Relaxed structures: TiNb3Co8

In TiNb3Co8, every Nb atom was replaced by Mo, Ta or W. Each began in the structure of TiNb3Co8, and the atoms and the lattice relaxed within its symmetry.

TiNb3Co8 (P-4m2), relaxed in PBEsol (VASP):
{"group": "P-4m2", "cell": {"a": 4.676, "c": 6.613}, "sites": [["Co", "4j", 0, 0.2517, 0.3752], ["Co", "4k", 0.2503, 0.5, 0.1259], ["Nb", "1a", 0, 0, 0], ["Nb", "2g", 0, 0.5, 0.7453], ["Ti", "1c", 0.5, 0.5, 0.5]]}

TiW3Co8 (P-4m2), held on the lattice of TiNb3Co8, spin-polarized, relaxed in PBEsol (VASP):
{"group": "P-4m2", "cell": {"a": 4.676, "c": 6.613}, "sites": [["Co", "4j", 0, 0.2488, 0.3752], ["Co", "4k", 0.249, 0.5, 0.1255], ["Ti", "1c", 0.5, 0.5, 0.5], ["W", "1a", 0, 0, 0], ["W", "2g", 0, 0.5, 0.7617]]}
